Relaxed structures: YTi2Ir2

In YTi2Ir2, every Y atom was replaced by Nd or Lu. Each began in the structure of YTi2Ir2, and the atoms and the lattice relaxed within its symmetry.

YTi2Ir2 (I4/mmm), relaxed in r2SCAN:
{"group": "I4/mmm", "cell": {"a": 4.232, "c": 10.714}, "sites": [["Ir", "4e", 0, 0, 0.3805], ["Ti", "4d", 0, 0.5, 0.25], ["Y", "2a", 0, 0, 0]]}

YTi2Ir2 (I4/mmm), relaxed in PBEsol:
{"group": "I4/mmm", "cell": {"a": 4.196, "c": 10.657}, "sites": [["Ir", "4e", 0, 0, 0.3803], ["Ti", "4d", 0, 0.5, 0.25], ["Y", "2a", 0, 0, 0]]}

YTi2Ir2 (I4/mmm), relaxed in r2SCAN+rVV10:
{"group": "I4/mmm", "cell": {"a": 4.217, "c": 10.695}, "sites": [["Ir", "4e", 0, 0, 0.3806], ["Ti", "4d", 0, 0.5, 0.25], ["Y", "2a", 0, 0, 0]]}

YTi2Ir2 (I4/mmm), relaxed in HSE06:
{"group": "I4/mmm", "cell": {"a": 4.225, "c": 10.677}, "sites": [["Ir", "4e", 0, 0, 0.3809], ["Ti", "4d", 0, 0.5, 0.25], ["Y", "2a", 0, 0, 0]]}

YTi2Ir2 (I4/mmm), relaxed in HSE12:
{"group": "I4/mmm", "cell": {"a": 4.229, "c": 10.634}, "sites": [["Ir", "4e", 0, 0, 0.3812], ["Ti", "4d", 0, 0.5, 0.25], ["Y", "2a", 0, 0, 0]]}

LuTi2Ir2 (I4/mmm), relaxed in r2SCAN+rVV10:
{"group": "I4/mmm", "cell": {"a": 4.18, "c": 10.685}, "sites": [["Ir", "4e", 0, 0, 0.3821], ["Lu", "2a", 0, 0, 0], ["Ti", "4d", 0, 0.5, 0.25]]}

LuTi2Ir2 (I4/mmm), relaxed in HSE06:
{"group": "I4/mmm", "cell": {"a": 4.198, "c": 10.674}, "sites": [["Ir", "4e", 0, 0, 0.382], ["Lu", "2a", 0, 0, 0], ["Ti", "4d", 0, 0.5, 0.25]]}

LuTi2Ir2 (I4/mmm), relaxed in HSE12:
{"group": "I4/mmm", "cell": {"a": 4.2, "c": 10.645}, "sites": [["Ir", "4e", 0, 0, 0.3823], ["Lu", "2a", 0, 0, 0], ["Ti", "4d", 0, 0.5, 0.25]]}
